HfMo4N4 (I4/m)

This crystal was built from HfZr4N4 (I4/m) by replacing Zr by Mo.

Method
Structure relaxed by r2SCAN in the program VASP. Relaxed separately: PBEsol (Quantum ESPRESSO) and the machine-learned potential PET-OMat-S.

Computing times, on virtual CPUs of a shared Intel Xeon server
Method | k-points | One run
r2SCAN (VASP) | 8×8×8 | not given
r2SCAN (GPAW) | 8×8×8 | 6.3 min on 8 CPUs
PBEsol (Quantum ESPRESSO) | 8×8×8 | not given
OFR2 (VASP) | 8×8×8 | not given
PET-OMat-S | n/a | under 1 s on 1 CPU
One run is the wall time to compute the 9-atom cell from scratch, at fixed geometry with those k-points, plus any analysis of its bands, orbitals and charges, which differs between methods.

A machine-learned potential finds that this structure, once disturbed, distorts and gains at least 11 meV per atom. The density of states is a broadened average over interpolated bands, and can be 20% or more from the value at the Fermi level itself.

Structure
The crystal is tetragonal, I4/m (No. 87), with a = 6.823 Å, c = 4.281 Å. Its sites are N 8h (0.311, 0.092, 0); Mo 8h (0.229, 0.403, 0); Hf 2a (0, 0, 0).

Properties
Method | Formation energy (eV/atom) | Volume per atom (Å³) | Density of states at E_F (states/eV per atom)
r2SCAN | −0.638 | 11.07 | 0.42
PBEsol | −0.681 | 10.80 | 0.46
PET-OMat-S | −0.546 | 11.11 | n/a

It has no band gap in r2SCAN, and the states at the Fermi level are mainly Mo d.

Stability
At 0 K, PET-OMat-S finds it unstable, with imaginary vibration at the zone centre (down to 83i cm⁻¹).